Relaxed structures: TmFe4Cu3O12

One point defect at a time was put into TmFe4Cu3O12: Fe vacancy; Cu vacancy; H interstitial. The perfect cell has 40 atoms. Its lattice was held, and the atoms relaxed.

TmFe4Cu3O12 (Im-3), spin-polarized, relaxed in PBEsol:
{"group": "Im-3", "cell": {"a": 7.08}, "sites": [["Cu", "6b", 0, 0, 0.5], ["Fe", "8c", 0.25, 0.25, 0.25], ["O", "24g", 0, 0.3009, 0.1768], ["Tm", "2a", 0, 0, 0]]}

TmFe4Cu3O12 (Im-3), spin-polarized, relaxed in r2SCAN (doubtful):
{"group": "Im-3", "cell": {"a": 7.271}, "sites": [["Cu", "6b", 0, 0, 0.5], ["Fe", "8c", 0.25, 0.25, 0.25], ["O", "24g", 0, 0.3007, 0.1748], ["Tm", "2a", 0, 0, 0]]}

A neutral Fe vacancy in TmFe4Cu3O12 (Im-3), 40-atom cell, spin-polarized, relaxed in PBEsol:
{"group": "R-3", "cell": {"a": 10.013, "c": 12.263}, "sites": [["Cu", "18f", 0.0045, 0.504, 0.7491], ["Fe", "3b", 0, 0, 0.5], ["Fe", "9d", 0, 0.5, 0.5], ["Fe", "9e", 0, 0.5, 0], ["O", "18f", 0.0159, 0.1599, 0.4095], ["O", "18f", 0.0236, 0.1727, 0.9067], ["O", "18f", 0.0399, 0.2613, 0.7067], ["O", "18f", 0.0437, 0.2552, 0.2076], ["Tm", "6c", 0, 0, 0.2337]]}

A neutral H interstitial in TmFe4Cu3O12 (Im-3), 40-atom cell, spin-polarized, relaxed in PBEsol:
41
Lattice="0 -7.0803 0 0 0 7.0803 -7.0803 0 0" pbc="T T T"
Cu -3.445 -3.583 0.015
O -7.073 -5.012 1.235
O -7.073 -2.154 1.235
O -4.771 -3.583 1.374
O -2.217 -3.583 1.402
Fe -5.305 -5.364 1.743
Fe -5.305 -1.802 1.743
Fe -1.75 -5.373 1.75
Fe -1.75 -1.794 1.75
O -5.819 -0.043 2.109
O -1.249 -0.043 2.087
O -3.527 -5.715 2.247
O -3.527 -1.451 2.247
O -5.639 -4.829 3.512
O -1.394 -4.843 3.51
Cu -7.06 -3.583 3.517
Tm -3.492 -3.583 3.451
O -5.639 -2.337 3.512
O -1.394 -2.324 3.51
Cu -3.523 -0.043 3.497
Cu -0.014 -0.043 3.494
O -3.547 -5.707 4.743
O -3.547 -1.46 4.743
O -5.868 -0.043 4.911
O -1.275 -0.043 4.898
Fe -5.314 -5.424 5.247
Fe -5.314 -1.742 5.247
Fe -1.765 -5.367 5.268
Fe -1.765 -1.799 5.268
O -2.278 -3.583 5.616
O -0.01 -5.01 5.792
O -4.852 -3.583 5.785
O -0.01 -2.157 5.792
H -5.485 -3.583 6.563
O -4.947 -5.88 7.038
O -2.13 -5.87 7.046
O -4.947 -1.286 7.038
O -2.13 -1.296 7.046
Cu -0.149 -3.583 7.072
Cu -3.536 -0.043 7.053
Tm -0.003 -0.043 7.052
